Computed properties of In4Fe3RuGa4 (Imm2)

In4Fe3RuGa4 was derived from MgRuGa (Cmcm) by replacing Mg by In, then replacing 75% of the Ru by Fe in an ordered pattern.

We optimised the atoms and lattice with plane-wave PBEsol in VASP, keeping the symmetry. We then ran r2SCAN (GPAW) on the result.

Computing times, on virtual CPUs of a shared Intel Xeon server
Method | k-points | One run
PBEsol (VASP) | 7×7×7 | not given
r2SCAN (GPAW) | 7×7×7 | 21 min on 8 CPUs
PBEsol+DMFT (w2dynamics) | 8×8×8 | not given
One run is the wall time to compute the 12-atom cell from scratch, at fixed geometry with those k-points, plus any analysis of its bands, orbitals and charges, which differs between methods. DMFT's k-points and times are for primitive cells, which can have fewer atoms, and one run covers its bands and all the iterations of its loop.

A machine-learned potential finds that this structure, once disturbed, distorts and gains at least 70 meV per atom. The density of states is a broadened average over interpolated bands, and can be 20% or more from the value at the Fermi level itself. The spins were started parallel, and another order may lie lower.

Property | Method and value
Formation energy (eV/atom) | PBEsol gives 0.116
Spin moment per atom (μB) | PBEsol gives 0.25, r2SCAN gives 0.50
Volume per atom (Å³) | PBEsol gives 16.12
Density of states within 0.4 eV of E_F (states/eV per atom) | PBEsol gives 0.72, r2SCAN gives 0.49

It has no band gap in PBEsol, and the states at the Fermi level are mainly Fe d. The machine-learned potential PET-OMat-S has no result, as it relaxes the crystal to another structure. Dynamical mean-field theory (PBEsol+DMFT in w2dynamics; U = 6.6 eV and J = 0.82 eV on Fe d; U = 4.7 eV and J = 0.62 eV on Ru d) describes the paramagnet at 600 K. Such results depend on U and J. The paramagnet is a metal whose quasiparticles are damped, so its mass enhancement is rough. It has a mass enhancement of 2.3 and unscreened d moments of up to 1.0 μB.

In PBEsol it is unstable against its elements.

The crystal is orthorhombic (Imm2). Its primitive cell in fractional coordinates:
a, b, c = 4.324, 7.035, 7.035 Å; α, β, γ = 98.58°, 72.1°, 107.9°
In 0.9068 0.7818 0.9682
In 0.9128 0.2878 0.4622
In 0.0893 0.7127 0.5341
In 0.0893 0.2159 0.0373
Ga 0.6263 0.5013 0.2487
Ga 0.6199 0.9949 0.7551
Ga 0.3743 0.9938 0.2452
Ga 0.3743 0.5048 0.7562
Ru 0.2352 0.1102 0.6398
Fe 0.2257 0.6007 0.1493
Fe 0.773 0.3962 0.8502
Fe 0.773 0.8998 0.3538